Trigonal MgPbAs2 from first principles

This crystal was built from MgSnAs2 (P3m1; itself made from InN by substitution) by replacing Sn by Pb.

r2SCAN: meta-GGA DFT (VASP), gave the structure
PBEsol: plane-wave DFT (Quantum ESPRESSO), relaxed for itself
PET-OMAD-S: machine-learned potential, relaxed for itself
PBEsol+D3: plane-wave DFT (GPAW), relaxed for itself

Computing times, on virtual CPUs of a shared Intel Xeon server
Method | k-points | One run
r2SCAN (VASP) | 10×10×5 | not given
r2SCAN (GPAW) | 10×10×5 | 2.6 min on 2 CPUs
PBEsol (Quantum ESPRESSO) | 10×10×5 | not given
PBEsol+D3 (GPAW) | 10×10×5 | 57 s on 2 CPUs
SCAN (VASP) | 10×10×5 | not given
HSE06 (VASP) | 6×6×3 | not given
PET-OMAD-S | n/a | under 1 s on 1 CPU
One run is the wall time to compute the 4-atom cell from scratch, at fixed geometry with those k-points, plus any analysis of its bands, orbitals and charges, which differs between methods.

The density of states is a broadened average over interpolated bands, and can be 20% or more from the value at the Fermi level itself.

Trigonal, P3m1 (No. 156), with a = 4.365 Å, c = 7.069 Å
Mg 1b (1/3, 2/3, 0.471)
As 1b (1/3, 2/3, 0.858), 1a (0, 0, 0.402)
Pb 1a (0, 0, 0.028)

At 0 K, PET-OMAD-S finds no imaginary vibration in a supercell of 32 atoms.

Formation energy (eV/atom): r2SCAN gives −0.238, PBEsol gives −0.068, PET-OMAD-S gives −0.061, PBEsol+D3 gives −0.082
Volume per atom (Å³): r2SCAN gives 29.17, PBEsol gives 28.85, PET-OMAD-S gives 28.91, PBEsol+D3 gives 28.00
Bulk modulus (GPa): PET-OMAD-S gives 39
Density of states at E_F (states/eV per atom): r2SCAN gives 0.10, PBEsol gives 0.13, PBEsol+D3 gives 0.12

It has no band gap in r2SCAN, and the states at the Fermi level are mainly As p.